Relaxed structures: MnNi3S4

In MnNi3S4, every Mn atom was replaced by Mg, Cr, Fe or Co. Each began in the structure of MnNi3S4, and the atoms and the lattice relaxed within its symmetry.

MnNi3S4 (P-43m), relaxed in BEEF-vdW (VASP):
{"group": "P-43m", "cell": {"a": 5.189}, "sites": [["Mn", "1b", 0.5, 0.5, 0.5], ["Ni", "3c", 0, 0.5, 0.5], ["S", "4e", 0.2588, 0.2588, 0.2588]]}

MnNi3S4 (P-43m), relaxed in optB88-vdW (VASP):
{"group": "P-43m", "cell": {"a": 5.137}, "sites": [["Mn", "1b", 0.5, 0.5, 0.5], ["Ni", "3c", 0, 0.5, 0.5], ["S", "4e", 0.2559, 0.2559, 0.2559]]}

MgNi3S4 (P-43m), relaxed in PBEsol (our DFT code):
{"group": "P-43m", "cell": {"a": 5.08}, "sites": [["Mg", "1b", 0.5, 0.5, 0.5], ["Ni", "3c", 0, 0.5, 0.5], ["S", "4e", 0.2346, 0.2346, 0.2346]]}

MgNi3S4 (P-43m), relaxed in BEEF-vdW (VASP):
{"group": "P-43m", "cell": {"a": 5.245}, "sites": [["Mg", "1b", 0.5, 0.5, 0.5], ["Ni", "3c", 0, 0.5, 0.5], ["S", "4e", 0.241, 0.241, 0.241]]}

MgNi3S4 (P-43m), relaxed in optB88-vdW (VASP):
{"group": "P-43m", "cell": {"a": 5.171}, "sites": [["Mg", "1b", 0.5, 0.5, 0.5], ["Ni", "3c", 0, 0.5, 0.5], ["S", "4e", 0.2369, 0.2369, 0.2369]]}

MgNi3S4 (P-43m), relaxed in r2SCAN+rVV10 (our DFT code):
{"group": "P-43m", "cell": {"a": 5.12}, "sites": [["Mg", "1b", 0.5, 0.5, 0.5], ["Ni", "3c", 0, 0.5, 0.5], ["S", "4e", 0.2374, 0.2374, 0.2374]]}

MgNi3S4 (P-43m), relaxed in HSE06 (our DFT code):
{"group": "P-43m", "cell": {"a": 5.127}, "sites": [["Mg", "1b", 0.5, 0.5, 0.5], ["Ni", "3c", 0, 0.5, 0.5], ["S", "4e", 0.2373, 0.2373, 0.2373]]}

CrNi3S4 (P-43m), relaxed in r2SCAN (our DFT code):
{"group": "P-43m", "cell": {"a": 5.172}, "sites": [["Cr", "1b", 0.5, 0.5, 0.5], ["Ni", "3c", 0, 0.5, 0.5], ["S", "4e", 0.2608, 0.2608, 0.2608]]}

CrNi3S4 (P-43m), relaxed in BEEF-vdW (VASP):
{"group": "P-43m", "cell": {"a": 5.254}, "sites": [["Cr", "1b", 0.5, 0.5, 0.5], ["Ni", "3c", 0, 0.5, 0.5], ["S", "4e", 0.2619, 0.2619, 0.2619]]}

CrNi3S4 (P-43m), relaxed in optB88-vdW (VASP):
{"group": "P-43m", "cell": {"a": 5.194}, "sites": [["Cr", "1b", 0.5, 0.5, 0.5], ["Ni", "3c", 0, 0.5, 0.5], ["S", "4e", 0.2581, 0.2581, 0.2581]]}

CrNi3S4 (P-43m), relaxed in r2SCAN+rVV10 (our DFT code):
{"group": "P-43m", "cell": {"a": 5.14}, "sites": [["Cr", "1b", 0.5, 0.5, 0.5], ["Ni", "3c", 0, 0.5, 0.5], ["S", "4e", 0.259, 0.259, 0.259]]}

CrNi3S4 (P-43m), relaxed in HSE06 (our DFT code):
{"group": "P-43m", "cell": {"a": 5.181}, "sites": [["Cr", "1b", 0.5, 0.5, 0.5], ["Ni", "3c", 0, 0.5, 0.5], ["S", "4e", 0.2646, 0.2646, 0.2646]]}

FeNi3S4 (P-43m), spin-polarized, relaxed in r2SCAN (our DFT code) (doubtful):
{"group": "P-43m", "cell": {"a": 5.151}, "sites": [["Fe", "1b", 0.5, 0.5, 0.5], ["Ni", "3c", 0, 0.5, 0.5], ["S", "4e", 0.2557, 0.2557, 0.2557]]}

FeNi3S4 (P-43m), spin-polarized, relaxed in BEEF-vdW (VASP):
{"group": "P-43m", "cell": {"a": 5.2}, "sites": [["Fe", "1b", 0.5, 0.5, 0.5], ["Ni", "3c", 0, 0.5, 0.5], ["S", "4e", 0.2581, 0.2581, 0.2581]]}

FeNi3S4 (P-43m), spin-polarized, relaxed in optB88-vdW (VASP):
{"group": "P-43m", "cell": {"a": 5.116}, "sites": [["Fe", "1b", 0.5, 0.5, 0.5], ["Ni", "3c", 0, 0.5, 0.5], ["S", "4e", 0.2533, 0.2533, 0.2533]]}

FeNi3S4 (P-43m), spin-polarized, relaxed in r2SCAN+rVV10 (our DFT code) (doubtful):
{"group": "P-43m", "cell": {"a": 5.11}, "sites": [["Fe", "1b", 0.5, 0.5, 0.5], ["Ni", "3c", 0, 0.5, 0.5], ["S", "4e", 0.2534, 0.2534, 0.2534]]}

CoNi3S4 (P-43m), spin-polarized, relaxed in r2SCAN (our DFT code):
{"group": "P-43m", "cell": {"a": 5.085}, "sites": [["Co", "1b", 0.5, 0.5, 0.5], ["Ni", "3c", 0, 0.5, 0.5], ["S", "4e", 0.2522, 0.2522, 0.2522]]}

CoNi3S4 (P-43m), spin-polarized, relaxed in BEEF-vdW (VASP):
{"group": "P-43m", "cell": {"a": 5.162}, "sites": [["Co", "1b", 0.5, 0.5, 0.5], ["Ni", "3c", 0, 0.5, 0.5], ["S", "4e", 0.2532, 0.2532, 0.2532]]}

CoNi3S4 (P-43m), spin-polarized, relaxed in optB88-vdW (VASP):
{"group": "P-43m", "cell": {"a": 5.094}, "sites": [["Co", "1b", 0.5, 0.5, 0.5], ["Ni", "3c", 0, 0.5, 0.5], ["S", "4e", 0.2492, 0.2492, 0.2492]]}

MgNi3S4 (P-43m), held on the lattice of MnNi3S4, relaxed in r2SCAN (our DFT code):
{"group": "P-43m", "cell": {"a": 5.107}, "sites": [["Mg", "1b", 0.5, 0.5, 0.5], ["Ni", "3c", 0, 0.5, 0.5], ["S", "4e", 0.2371, 0.2371, 0.2371]]}

MgNi3S4 (P-43m), held on the lattice of MnNi3S4, relaxed in PBEsol (our DFT code):
{"group": "P-43m", "cell": {"a": 5.066}, "sites": [["Mg", "1b", 0.5, 0.5, 0.5], ["Ni", "3c", 0, 0.5, 0.5], ["S", "4e", 0.2338, 0.2338, 0.2338]]}

MgNi3S4 (P-43m), held on the lattice of MnNi3S4, relaxed in BEEF-vdW (VASP):
{"group": "P-43m", "cell": {"a": 5.189}, "sites": [["Mg", "1b", 0.5, 0.5, 0.5], ["Ni", "3c", 0, 0.5, 0.5], ["S", "4e", 0.238, 0.238, 0.238]]}

MgNi3S4 (P-43m), held on the lattice of MnNi3S4, relaxed in optB88-vdW (VASP):
{"group": "P-43m", "cell": {"a": 5.137}, "sites": [["Mg", "1b", 0.5, 0.5, 0.5], ["Ni", "3c", 0, 0.5, 0.5], ["S", "4e", 0.2351, 0.2351, 0.2351]]}

MgNi3S4 (P-43m), held on the lattice of MnNi3S4, relaxed in r2SCAN+rVV10 (our DFT code):
{"group": "P-43m", "cell": {"a": 5.078}, "sites": [["Mg", "1b", 0.5, 0.5, 0.5], ["Ni", "3c", 0, 0.5, 0.5], ["S", "4e", 0.2351, 0.2351, 0.2351]]}

MgNi3S4 (P-43m), held on the lattice of MnNi3S4, relaxed in HSE06 (our DFT code):
{"group": "P-43m", "cell": {"a": 5.099}, "sites": [["Mg", "1b", 0.5, 0.5, 0.5], ["Ni", "3c", 0, 0.5, 0.5], ["S", "4e", 0.2356, 0.2356, 0.2356]]}
